Relaxed structures: RbAu3Se2

The amount of Sb in RbAu3Se2 was varied, by putting it in place of one Se atom in cells of 36, 18 and 12 atoms. In each cell the atoms and the lattice relaxed.

RbAu3Se2 (P-3m1), relaxed in PBEsol (GPAW) (doubtful):
{"group": "P-3m1", "cell": {"a": 6.047, "c": 5.332}, "sites": [["Au", "3e", 0, 0.5, 0], ["Rb", "1b", 0, 0, 0.5], ["Se", "2d", "1/3", "2/3", 0.6723]]}

Sb substituting for Se in RbAu3Se2 (P-3m1), 8.33% Sb, relaxed in PBEsol (GPAW) (doubtful):
{"group": "P31m", "cell": {"a": 10.354, "c": 10.92}, "sites": [["Au", "3c", 0, 0.8334, 0.0018], ["Au", "3c", 0, 0.8341, 0.5015], ["Au", "6d", 0.1666, 0.6675, 0.9999], ["Au", "6d", 0.1682, 0.6718, 0.4961], ["Rb", "3c", 0, 0.3318, 0.2543], ["Rb", "3c", 0, 0.3447, 0.7525], ["Sb", "1a", 0, 0, 0.6824], ["Se", "1a", 0, 0, 0.164], ["Se", "2b", "1/3", "2/3", 0.1615], ["Se", "2b", "1/3", "2/3", 0.6575], ["Se", "3c", 0, 0.6636, 0.332], ["Se", "3c", 0, 0.6685, 0.8376]]}

Sb substituting for Se in RbAu3Se2 (P-3m1), 16.7% Sb, relaxed in PBEsol (GPAW) (doubtful):
{"group": "R3", "cell": {"a": 10.285, "c": 16.536}, "sites": [["Au", "9b", 0.0029, 0.1703, 0.997], ["Au", "9b", 0.0039, 0.1678, 0.334], ["Au", "9b", 0.1696, 0.4959, 0.3325], ["Rb", "9b", 0.0136, 0.6783, 0.8379], ["Sb", "3a", 0, 0, 0.4546], ["Se", "3a", 0, 0, 0.1035], ["Se", "3a", 0, 0, 0.7735], ["Se", "9b", 0.0022, 0.3295, 0.5548]]}

Sb substituting for Se in RbAu3Se2 (P-3m1), 25% Sb, relaxed in PBEsol (GPAW) (doubtful):
12
Lattice="2.9088 -5.0383 0 2.9088 5.0383 0 0 0 11.7552" pbc="T T T"
Se 2.909 -1.679 1.841
Rb 0 0 2.629
Sb 2.909 1.679 3.979
Au 1.469 -2.511 5.976
Au 4.349 -2.511 5.976
Au 2.909 -0.016 5.976
Se 2.909 -1.679 7.93
Rb 0 0 8.692
Se 2.909 1.679 9.929
Au 1.46 -2.516 11.745
Au 4.358 -2.516 11.745
Au 2.909 -0.006 11.745

Sb substituting for Se in RbAu3Se2 (P-3m1), 25% Sb, relaxed in PBE (ABINIT) (doubtful: it relaxed to a cell whose proportions differ from the given one's by over 8%):
12
Lattice="2.959 -5.1252 0 2.959 5.1252 0 0 0 12.9838" pbc="T T T"
Se 2.959 -1.708 1.833
Rb 0 0 2.827
Sb 2.959 1.708 4.619
Au 1.497 -2.553 6.615
Au 4.421 -2.553 6.615
Au 2.959 -0.02 6.615
Se 2.959 -1.708 8.581
Rb 0 0 9.618
Se 2.959 1.708 11.151
Au 1.484 -2.56 12.968
Au 4.434 -2.56 12.968
Au 2.959 -0.005 12.968
